Ge2Hg2S3Te (Cm)

This crystal was modelled from Pb2Sn2S3Te (Cm; itself made from PbS by substitution) by replacing Pb by Ge, then replacing Sn by Hg.

How was it computed?
The geometry is from PBEsol (GPAW, 550 eV cutoff) under symmetry constraints. Values from the machine-learned potential PET-MAD-S 1.6 follow a separate relaxation.

Computing times, on virtual CPUs of a shared Intel Xeon server
Method | k-points | One run
PBEsol (GPAW) | 7×7×4 | 4.6 min on 2 CPUs
r2SCAN (VASP) | 7×7×4 | not given
PET-MAD-S 1.6 | n/a | under 1 s on 1 CPU
One run is the wall time to compute the 8-atom cell from scratch, at fixed geometry with those k-points, plus any analysis of its bands, orbitals and charges, which differs between methods.

A machine-learned potential finds that this structure, once disturbed, distorts and gains at least 15 meV per atom. The formation energy's elemental references include the S8 molecule.

What does the calculation predict?
Property | PBEsol | PET-MAD-S 1.6
Formation energy (eV/atom) | −0.178 | −0.152
Volume per atom (Å³) | 22.42 | 24.29

It has no band gap in PBEsol.

What is known of its stability?
At 0 K, PET-MAD-S 1.6 finds it unstable against strain.

Where are the atoms?
The crystal is monoclinic (Cm). Its primitive cell in extended XYZ format, in Å:
8
Lattice="6.5829 -1.9862 -0.2162 6.5829 1.9862 -0.2162 -1.3789 0 6.9056" pbc="T T T"
S 1.343 0 2.202
S 10.373 0 3.812
S 5.063 0 0.829
Hg 5.713 0 3.247
Hg 2.366 0 5.142
Te 6.992 0 5.639
Ge 13.106 0 -0.201
Ge 9.464 0 1.555